Crystal record: Ta2Rh2Cu2Ni3Pt3 (R3m)

Ta2Rh2Cu2Ni3Pt3 was built from TaRhNi4 (F-43m) by replacing 25% of the Ni by Cu in an ordered pattern, then making a 1 + 1 superlattice of Ni and Pt (0001) planes ({111} on the underlying cubic axes).

Structure relaxed by r2SCAN in our DFT code. Relaxed separately: the hybrid HSE06 (our DFT code) and the machine-learned potential PET-OMat-S.

Computing times, on virtual CPUs of a shared AMD EPYC server
Method | k-points | One run
r2SCAN (our DFT code) | 8×8×8 | 2 min on 2 CPUs
r2SCAN (VASP) | 8×8×8 | not given
OFR2 (VASP) | 8×8×8 | not given
r2SCAN+rVV10 (our DFT code) | 8×8×8 | 1.8 min on 1 CPU
HSE06 (our DFT code) | 8×8×8 | 4.3 min on 16 CPUs
PET-OMat-S | n/a | under 1 s on 1 CPU
One run is the wall time to compute the 12-atom cell from scratch, at fixed geometry with those k-points, plus any analysis of its bands, orbitals and charges, which differs between methods.

A machine-learned potential finds that this structure, once disturbed, distorts and gains at least 103 meV per atom. The properties listed below are for a state with no moment on Ni. HSE06 tends to make a metal's bands too wide and its moments too large, so a GGA is often nearer to measurement. The density of states is a broadened average over interpolated bands, and can be 20% or more from the value at the Fermi level itself.

The crystal is trigonal (R3m). Its primitive cell in POSCAR format:
Ta2Rh2Cu2Ni3Pt3
1.0
2.5142 -4.3547 0
-5.0284 0 0
0 2.9031 -7.6078
Cu Pt Ni Rh Ta
2 3 3 2 2
Direct
0.6338 0.3169 0.9507
0.614 0.807 0.4209
0.6226 0.5605 0.6846
0.6226 0.0621 0.6846
0.1242 0.0621 0.6846
0.6282 0.0669 0.1895
0.6282 0.5613 0.1895
0.1226 0.5613 0.1895
0.264 0.632 0.8961
0.2283 0.1142 0.3425
0.0039 0.5019 0.5058
0.0077 0.0039 0.0116

At 0 K, PET-OMat-S finds it unstable, with imaginary vibration at the zone centre (down to 57i cm⁻¹).

Property | Method and value
Formation energy (eV/atom) | r2SCAN gives −0.161, HSE06 gives −0.156, PET-OMat-S gives −0.161
Volume per atom (Å³) | r2SCAN gives 13.88, HSE06 gives 13.89, PET-OMat-S gives 14.17
Density of states within 0.4 eV of E_F (states/eV per atom) | r2SCAN gives 0.95, HSE06 gives 0.56

It has no band gap in r2SCAN, and the states at the Fermi level are mainly Ni d and Rh d. It has none in HSE06 either.